Relaxed structures: YCl

Sheets with different numbers of (0001) layers were taken from layered YCl, stacked as in the bulk. Each sheet stands free in vacuum, and its atoms and in-plane lattice relaxed.

YCl (R-3m), relaxed in rev-vdW-DF2 (VASP):
{"group": "R-3m", "cell": {"a": 3.686, "c": 27.925}, "sites": [["Cl", "6c", 0, 0, 0.3864], ["Y", "6c", 0, 0, 0.2172]]}

YCl (R-3m), relaxed in vdW-DF-C09 (SIESTA):
{"group": "R-3m", "cell": {"a": 3.666, "c": 27.423}, "sites": [["Cl", "6c", 0, 0, 0.3852], ["Y", "6c", 0, 0, 0.2177]]}

A sheet of YCl (R-3m), 1 layer, relaxed in rev-vdW-DF2 (VASP):
4
Lattice="3.6797 0 0 -1.8399 3.1867 0 0 0 19.3455" pbc="T T F"
Cl 0 2.124 6.49
Y 1.84 1.062 8.259
Y 0 0 11.087
Cl 0 2.124 12.856

A sheet of YCl (R-3m), 1 layer, relaxed in vdW-DF-C09 (SIESTA):
4
Lattice="3.6558 0 0 -1.8279 3.166 0 0 0 19.3455" pbc="T T F"
Cl 0 2.111 6.511
Y 1.828 1.055 8.272
Y 0 0 11.073
Cl 0 2.111 12.834

A sheet of YCl (R-3m), 2 layers, relaxed in rev-vdW-DF2 (VASP):
8
Lattice="3.6821 0 0 -1.8411 3.1888 0 0 0 28.6699" pbc="T T F"
Cl 0 2.126 6.481
Y 1.841 1.063 8.25
Y 0 0 11.077
Cl 0 2.126 12.842
Cl 0 0 15.828
Y 0 2.126 17.593
Y 1.841 1.063 20.42
Cl 0 0 22.188

A sheet of YCl (R-3m), 2 layers, relaxed in vdW-DF-C09 (SIESTA):
8
Lattice="3.6613 0 0 -1.8306 3.1708 0 0 0 28.6699" pbc="T T F"
Cl 0 2.114 6.602
Y 1.831 1.057 8.361
Y 0 0 11.16
Cl 0 2.114 12.913
Cl 0 0 15.757
Y 0 2.114 17.51
Y 1.831 1.057 20.309
Cl 0 0 22.068
